Computed properties of Sn4S3Te (R-3m)

Sn4S3Te was derived from Ge4S3Te (R-3m; itself made from Pb4S3Se by substitution) by replacing Ge by Sn.

r2SCAN: meta-GGA DFT (our DFT code), gave the structure
PBEsol: plane-wave DFT (our DFT code), relaxed for itself
PET-OMAD-S: machine-learned potential, relaxed for itself

Computing times, on virtual CPUs of a shared Intel Xeon (Granite Rapids) server
Method | k-points | One run
r2SCAN (our DFT code) | 10×10×10 | 3.2 min on 2 CPUs
r2SCAN (VASP) | 10×10×10 | not given
PBEsol (our DFT code) | 10×10×10 | 3.5 min on 1 CPU
r2SCAN+rVV10 (VASP) | 10×10×10 | not given
PET-OMAD-S | n/a | under 1 s on 1 CPU
One run is the wall time to compute the 8-atom cell from scratch, at fixed geometry with those k-points, plus any analysis of its bands, orbitals and charges, which differs between methods.

The formation energy's elemental references include the S8 molecule.

Property | Method and value
Formation energy (eV/atom) | r2SCAN gives −0.356, PBEsol gives −0.411, PET-OMAD-S gives −0.407
Volume per atom (Å³) | r2SCAN gives 26.30, PBEsol gives 25.35, PET-OMAD-S gives 25.31
Bulk modulus (GPa) | PET-OMAD-S gives 53
Highest TO phonon at Γ (cm⁻¹) | PBEsol gives 219, PET-OMAD-S gives 217

It has no band gap in r2SCAN.

The polar vibrations of monochalcogenides of Ge, Sn or Pb are sensitive to the pseudopotential, the basis and, with a narrow gap or none, the k-mesh. Under one functional, two programs can differ on them by tens of cm⁻¹, and even on whether the cell is stable, so a difference between methods needn't come from the functional. At 0 K, PBEsol finds a vibration that is very soft or unstable.

data_Sn4S3Te
_symmetry_space_group_name_H-M 'R-3m'
_symmetry_Int_Tables_number 166
_cell_length_a 4.215
_cell_length_b 4.215
_cell_length_c 41.025
_cell_angle_alpha 90
_cell_angle_beta 90
_cell_angle_gamma 120
loop_
_atom_site_label
_atom_site_fract_x
_atom_site_fract_y
_atom_site_fract_z
S1 0 0 0.2458
S2 0 0 0.5
Sn1 0 0 0.1272
Sn2 0 0 0.3815
Te1 0 0 0